Crystal record: Ti5Cu4Al (P4/mmm)

This crystal was built from Ti5Ru4Al (P4/mmm) by replacing Ru by Cu.

The geometry is from r2SCAN (our DFT code, 500 eV cutoff) under symmetry constraints. Values from PBEsol (our DFT code) and the machine-learned potential MACE-MPA-0 follow a separate relaxation.

Computing times, on virtual CPUs of a shared Intel Xeon server
Method | k-points | One run
r2SCAN (our DFT code) | 10×10×2 | 1.7 min on 1 CPU
PBEsol (our DFT code) | 10×10×2 | 70 s on 1 CPU
r2SCAN-L (VASP) | 10×10×2 | not given
r2SCAN+rVV10 (our DFT code) | 10×10×2 | 81 s on 2 CPUs
MACE-MPA-0 | n/a | under 1 s on 1 CPU
One run is the wall time to compute the 10-atom cell from scratch, at fixed geometry with those k-points, plus any analysis of its bands, orbitals and charges, which differs between methods.

The cell's proportions changed by 33% as it relaxed. r2SCAN: This metal's shear constants change too much with the k-mesh or smearing to give. The density of states is a broadened average over interpolated bands, and can be 20% or more from the value at the Fermi level itself.

The crystal is tetragonal (P4/mmm). Its primitive cell in extended XYZ format, in Å:
10
Lattice="2.8025 0 0 0 2.8025 0 0 0 18.4341" pbc="T T T"
Al 1.401 1.401 9.217
Ti 0 0 0
Ti 0 0 3.603
Ti 0 0 14.831
Ti 0 0 7.213
Ti 0 0 11.221
Cu 1.401 1.401 1.798
Cu 1.401 1.401 16.636
Cu 1.401 1.401 5.399
Cu 1.401 1.401 13.035

At 0 K, PBEsol finds no imaginary vibration at the zone centre.

Formation energy (eV/atom): r2SCAN gives −0.127, PBEsol gives −0.136, MACE-MPA-0 gives −0.131
Volume per atom (Å³): r2SCAN gives 14.48, PBEsol gives 14.16, MACE-MPA-0 gives 14.80
Bulk modulus (GPa): r2SCAN gives 129, PBEsol gives 134, MACE-MPA-0 gives 118
Density of states at E_F (states/eV per atom): r2SCAN gives 1.17, PBEsol gives 1.18
Highest phonon at Γ (cm⁻¹): PBEsol gives 320, MACE-MPA-0 gives 305

It has no band gap in r2SCAN, and the states at the Fermi level are mainly Ti d.